Crystal record: TiCo4Au (F-43m)

TiCo4Au was built from NbCo4Au (F-43m) by replacing Nb by Ti.

r2SCAN: meta-GGA DFT (our DFT code), gave the structure
PET-OMat-S: machine-learned potential, relaxed for itself

Computing times, on virtual CPUs of a shared AMD EPYC server
Method | k-points | One run
r2SCAN (our DFT code) | 9×9×9 | 61 s on 1 CPU
LAK (VASP) | 9×9×9 | not given
MS-PBEl (VASP) | 9×9×9 | not given
PET-OMat-S | n/a | under 1 s on 1 CPU
PBEsol+DMFT (w2dynamics) | 16×16×16 | not given
One run is the wall time to compute the 6-atom cell from scratch, at fixed geometry with those k-points, plus any analysis of its bands, orbitals and charges, which differs between methods. DMFT's k-points and times are for primitive cells, which can have fewer atoms, and one run covers its bands and all the iterations of its loop.

r2SCAN tends to overstate a metal's moments. Bulk TiCo4Au was computed with parallel spins. At its relaxed geometry under PBEsol, one antiparallel start ends about 75 meV per magnetic atom higher, and no other order was tried. That test may not hold for r2SCAN, which finds much larger moments.

The crystal is cubic (F-43m). Its primitive cell in POSCAR format:
TiCo4Au
1.0
0 3.3649 3.3649
3.3649 0 3.3649
3.3649 3.3649 0
Co Ti Au
4 1 1
Direct
0.3742 0.8775 0.3742
0.3742 0.3742 0.8775
0.3742 0.3742 0.3742
0.8775 0.3742 0.3742
0 0 0
0.75 0.75 0.75

At 0 K, r2SCAN finds no imaginary vibration at the zone centre.

Property | Method and value
Formation energy (eV/atom) | PET-OMat-S gives −0.160
Volume per atom (Å³) | PET-OMat-S gives 12.76
Bulk modulus (GPa) | PET-OMat-S gives 166

The hybrid HSE06 in our DFT code has no result, as its electronic state failed the program's own checks. Dynamical mean-field theory (PBEsol+DMFT in w2dynamics; U = 7.3 eV and J = 0.88 eV on Co d; U = 3.7 eV and J = 0.57 eV on Ti d) describes the paramagnet at 600 K. Such results depend on U and J. The paramagnet is a Fermi liquid. It has a mass enhancement of 2.1 and no large unscreened d moment.